Relaxed structures: Mg7ZnO8

In Mg7ZnO8, one O atom in 16 (site 4 of 4) was replaced by F, P or As. All runs used one cell of 32 atoms, in which the atoms and the lattice relaxed.

Mg7ZnO8 (P2/m), relaxed in r2SCAN (VASP):
{"group": "P2/m", "cell": {"a": 5.15, "b": 2.975, "c": 9.862, "beta": 100.03}, "sites": [["Mg", "1e", 0.5, 0.5, 0], ["Mg", "1f", 0, 0.5, 0.5], ["Mg", "1g", 0.5, 0, 0.5], ["Mg", "2m", 0.2493, 0, 0.7482], ["Mg", "2n", 0.2496, 0.5, 0.2498], ["O", "2m", 0.1252, 0, 0.3751], ["O", "2m", 0.3796, 0, 0.1266], ["O", "2n", 0.1279, 0.5, 0.8714], ["O", "2n", 0.375, 0.5, 0.6243], ["Zn", "1a", 0, 0, 0]]}

F substituting for O (site 4 of 4) in Mg7ZnO8 (P2/m), 1 in 16, relaxed in r2SCAN (VASP):
32
Lattice="-5.2081 3.0059 0.0029 -5.2081 -3.0059 0.0029 3.4665 0 9.8123" pbc="T T T"
Mg -2.598 -1.503 0.023
Zn -5.212 0.024 0.038
Zn -5.212 2.982 0.038
O -6.111 -1.503 1.299
O -8.648 -0.001 1.267
O -3.439 0.001 1.264
O -6.128 1.503 1.331
Mg -4.348 -1.503 2.442
Mg -4.354 1.503 2.426
Mg -6.946 0.001 2.459
Mg -1.738 -0.001 2.456
O -2.631 -1.503 3.731
O -5.205 -0.013 3.722
O 0.003 0.013 3.719
O -2.613 1.503 3.679
Mg -3.446 0.054 4.848
Mg -0.938 1.503 4.847
Mg -3.446 2.952 4.848
Mg -0.877 -1.503 4.905
F -4.336 -1.503 6.067
O -6.953 0.004 6.122
O -1.745 -0.004 6.119
O -4.341 1.503 6.111
Mg -0.036 -0.06 7.404
Mg -5.244 0.06 7.407
Mg -2.594 1.503 7.38
Mg -2.53 -1.503 7.459
O -3.514 -0.013 8.522
O 1.694 0.013 8.519
O -0.797 1.503 8.456
O -0.828 -1.503 8.558
Mg -4.345 -1.503 9.809

F substituting for O (site 4 of 4) in Mg7ZnO8 (P2/m), 1 in 16, relaxed in PBEsol (VASP):
32
Lattice="-5.2225 3.0158 0.0014 -5.2225 -3.0158 0.0014 3.4791 0 9.8353" pbc="T T T"
Mg -2.603 -1.508 0.022
Zn -5.225 0.019 0.034
Zn -5.225 2.997 0.034
O -6.122 -1.508 1.289
O -8.673 -0.001 1.263
O -3.45 0.001 1.262
O -6.136 1.508 1.315
Mg -4.358 -1.508 2.442
Mg -4.364 1.508 2.425
Mg -6.962 0.002 2.46
Mg -1.739 -0.002 2.459
O -2.634 -1.508 3.733
O -5.218 -0.013 3.724
O 0.005 0.013 3.723
O -2.618 1.508 3.681
Mg -0.877 -1.508 4.917
Mg -3.454 0.055 4.858
Mg -0.938 1.508 4.857
Mg -3.454 2.961 4.858
F -4.348 -1.508 6.087
O -6.97 0.003 6.137
O -1.748 -0.003 6.136
O -4.352 1.508 6.126
Mg -0.037 -0.059 7.424
Mg -5.259 0.059 7.425
Mg -2.603 1.508 7.398
Mg -2.538 -1.508 7.477
O -3.52 -0.012 8.547
O 1.702 0.012 8.546
O -0.808 1.508 8.495
O -0.833 -1.508 8.588
Mg -4.354 -1.508 9.832

P substituting for O (site 4 of 4) in Mg7ZnO8 (P2/m), 1 in 16, relaxed in r2SCAN (VASP):
32
Lattice="-5.2387 3.0342 0.0068 -5.2387 -3.0342 0.0068 3.4797 0 9.9983" pbc="T T T"
Mg -2.619 1.517 0.023
Zn -5.254 0.035 0.064
Mg -7.833 1.517 0.058
Zn -5.254 2.999 0.064
O -6.133 -1.517 1.288
O -8.716 -0.002 1.274
O -3.477 0.002 1.268
O -6.142 1.517 1.293
Mg -4.404 1.517 2.449
Mg -4.372 -1.517 2.485
Mg -6.973 0.026 2.472
Mg -1.734 -0.026 2.465
O -2.59 -1.517 3.664
O -5.259 0.031 3.662
O -0.02 -0.031 3.655
O -2.624 1.517 3.687
Mg -3.457 0.084 4.838
Mg -0.967 1.517 4.845
Mg -3.457 2.95 4.838
Mg -0.887 -1.517 5.028
O -4.372 1.517 6.245
P -4.354 -1.517 6.257
O -6.988 -0.004 6.26
O -1.75 0.004 6.253
Mg -2.632 1.517 7.473
Mg -0.063 -0.079 7.644
Mg -2.535 -1.517 7.699
Mg -5.302 0.079 7.65
O -0.849 -1.517 8.79
O -3.5 0.029 8.843
O 1.739 -0.029 8.836
O -0.904 1.517 8.817

P substituting for O (site 4 of 4) in Mg7ZnO8 (P2/m), 1 in 16, relaxed in PBEsol (VASP):
32
Lattice="-5.2511 3.0415 0.0064 -5.2511 -3.0415 0.0064 3.4887 0 10.0241" pbc="T T T"
Mg -2.628 1.521 0.021
Zn -5.272 0.036 0.065
Mg -7.854 1.521 0.058
Zn -5.272 3.005 0.065
O -6.145 -1.521 1.286
O -8.737 -0.002 1.275
O -3.486 0.002 1.269
O -6.156 1.521 1.294
Mg -4.414 1.521 2.45
Mg -4.382 -1.521 2.487
Mg -6.988 0.026 2.477
Mg -1.736 -0.026 2.47
O -2.595 -1.521 3.673
O -5.27 0.03 3.671
O -0.019 -0.03 3.665
O -2.627 1.521 3.691
Mg -3.463 0.084 4.849
Mg -3.463 2.958 4.849
Mg -0.967 1.521 4.856
Mg -0.886 -1.521 5.044
P -4.362 -1.521 6.275
O -7.004 -0.004 6.276
O -1.753 0.004 6.27
O -4.381 1.521 6.262
Mg -2.638 1.521 7.492
Mg -2.54 -1.521 7.725
Mg -0.065 -0.079 7.665
Mg -5.316 0.079 7.672
O -0.85 -1.521 8.82
O -0.909 1.521 8.842
O -3.507 0.029 8.865
O 1.744 -0.029 8.858

As substituting for O (site 4 of 4) in Mg7ZnO8 (P2/m), 1 in 16, relaxed in r2SCAN (VASP):
32
Lattice="-5.2557 3.0446 0.0093 -5.2557 -3.0446 0.0093 3.4864 0 10.0414" pbc="T T T"
Mg -2.631 1.522 0.032
Zn -5.28 0.043 0.075
Mg -7.858 1.522 0.068
Zn -5.28 3.002 0.075
O -6.154 -1.522 1.296
O -8.746 -0.002 1.284
O -3.49 0.002 1.274
O -6.165 1.522 1.302
Mg -4.387 -1.522 2.491
Mg -6.993 0.03 2.479
Mg -1.737 -0.03 2.47
Mg -4.424 1.522 2.455
O -2.595 -1.522 3.668
O -5.277 0.033 3.666
O -0.021 -0.033 3.657
O -2.631 1.522 3.691
Mg -3.463 0.095 4.834
Mg -0.982 1.522 4.843
Mg -3.463 2.95 4.834
Mg -0.89 -1.522 5.065
As -4.364 -1.522 6.288
O -7.01 -0.006 6.29
O -1.754 0.006 6.281
O -4.387 1.522 6.273
Mg -2.645 1.522 7.492
Mg -0.077 -0.088 7.702
Mg -5.333 0.088 7.711
Mg -2.538 -1.522 7.771
O -0.854 -1.522 8.843
O -3.515 0.031 8.899
O 1.741 -0.031 8.89
O -0.916 1.522 8.87

As substituting for O (site 4 of 4) in Mg7ZnO8 (P2/m), 1 in 16, relaxed in PBEsol (VASP):
32
Lattice="-5.2674 3.0528 0.0086 -5.2674 -3.0528 0.0086 3.4954 0 10.0707" pbc="T T T"
Mg -2.638 1.526 0.03
Zn -5.292 0.043 0.076
Mg -7.874 1.526 0.067
Zn -5.292 3.009 0.076
O -6.164 -1.526 1.294
O -8.766 -0.003 1.284
O -3.499 0.003 1.276
O -6.177 1.526 1.303
Mg -4.397 -1.526 2.494
Mg -7.007 0.03 2.484
Mg -1.74 -0.03 2.475
Mg -4.434 1.526 2.455
O -2.601 -1.526 3.677
O -5.288 0.032 3.676
O -0.02 -0.032 3.667
O -2.635 1.526 3.695
Mg -3.472 0.096 4.842
Mg -3.472 2.957 4.842
Mg -0.982 1.526 4.856
Mg -0.895 -1.526 5.083
As -4.368 -1.526 6.308
O -7.024 -0.007 6.309
O -1.757 0.007 6.3
O -4.397 1.526 6.29
Mg -2.651 1.526 7.512
Mg -0.08 -0.088 7.726
Mg -5.347 0.088 7.734
Mg -2.542 -1.526 7.808
O -0.852 -1.526 8.877
O -3.519 0.031 8.925
O 1.748 -0.031 8.916
O -0.92 1.526 8.898
